Relaxed structures: Al2PAs

The P and As atoms of Al2PAs were arranged in different patterns on the sites that they share. All patterns used one cell of 16 atoms with 8 of these sites, and the atoms and the lattice relaxed.

Al2PAs (Pm), relaxed in PBEsol (GPAW):
{"group": "Pm", "cell": {"a": 3.944, "b": 3.945, "c": 5.58, "beta": 90.01}, "sites": [["Al", "1a", 0.0027, 0, 0.9909], ["Al", "1b", 0.5027, 0.5, 0.5083], ["As", "1b", 0.0027, 0.5, 0.2496], ["P", "1a", 0.5027, 0, 0.7496]]}
